Computed properties of Cs4Sn4Br5Cl7 (Pm)

Cs4Sn4Br5Cl7 was derived from CsPbBr3 (Pnma) by replacing Pb by Sn, then replacing 58.3% of the Br by Cl in an ordered pattern.

Method
We optimised the atoms and lattice with plane-wave r2SCAN in our DFT code, keeping the symmetry. For comparison we relaxed it with the hybrid HSE06 (our DFT code).

Computing times, on virtual CPUs of a shared AMD EPYC server
Method | k-points | One run
r2SCAN (our DFT code) | 2×5×1 | 64 s on 2 CPUs
r2SCAN+D3(BJ) (our DFT code) | 2×5×1 | 40 s on 2 CPUs
HSE06 (our DFT code) | 2×4×1 | 1.9 min on 2 CPUs
Hartree-Fock (our DFT code) | 2×4×1 | 4.7 min on 2 CPUs
One run is the wall time to compute the 20-atom cell from scratch, at fixed geometry with those k-points, plus any analysis of its bands, orbitals and charges, which differs between methods. Semilocal runs correct the energies, forces and stresses of HSE06 (our DFT code) and Hartree-Fock (our DFT code) for a coarse k-mesh, and a single run's time leaves them out.

A machine-learned potential finds that this structure, once disturbed, distorts and gains at least 9 meV per atom. The formation energy's elemental references include the Br2 molecule. The HSE06 k-mesh is coarse, which can put its gap about 0.05 eV off.

Properties
Property | r2SCAN | HSE06
Band gap (eV) | 3.23 | 3.61
Formation energy (eV/atom) | −1.568 | −1.433
Volume per atom (Å³) | 34.73 | 35.79
Harmonic-mean electron mass (m_e) | n/a | 0.805

In r2SCAN the gap is indirect; the valence edge is mainly Br p and Sn s; the conduction edge is mainly Sn p. Hartree-Fock typically makes a semiconductor's gap 5.9 eV too wide. Hartree-Fock in our DFT code disagrees on the band gap, giving 9.20 eV. The machine-learned potential PET-OMAD-S+D3(BJ) disagrees on the volume per atom, giving 30.71 Å³. SCAN+rVV10 in the program VASP has no result, as its relaxation didn't settle in 14 steps.

Stability
At 0 K, r2SCAN finds it unstable, with imaginary vibration at the zone centre (down to 80i cm⁻¹).

Structure
The crystal is monoclinic (Pm). Its primitive cell in extended XYZ format, in Å:
20
Lattice="9.3295 0 0.0035 0 4.3851 0 0.0066 0 16.9781" pbc="T T T"
Cl 6.684 1.096 5.266
Cl 2.603 3.289 11.785
Cl 2.021 1.096 3.242
Cl 7.478 1.096 16.793
Cl 2.808 1.096 8.698
Cl 9.092 1.096 10.876
Cl 4.425 1.096 14.611
Br 7.342 3.289 13.583
Br 1.763 3.289 0.043
Br 6.426 3.289 8.466
Br 0.329 3.289 6.009
Br 4.995 3.289 2.498
Cs 5.406 1.096 11.248
Cs 3.88 3.289 5.901
Cs 8.546 3.289 2.609
Cs 0.909 1.096 14.177
Sn 8.153 1.096 7.307
Sn 1.164 3.289 9.714
Sn 5.846 3.289 15.789
Sn 3.49 1.096 1.201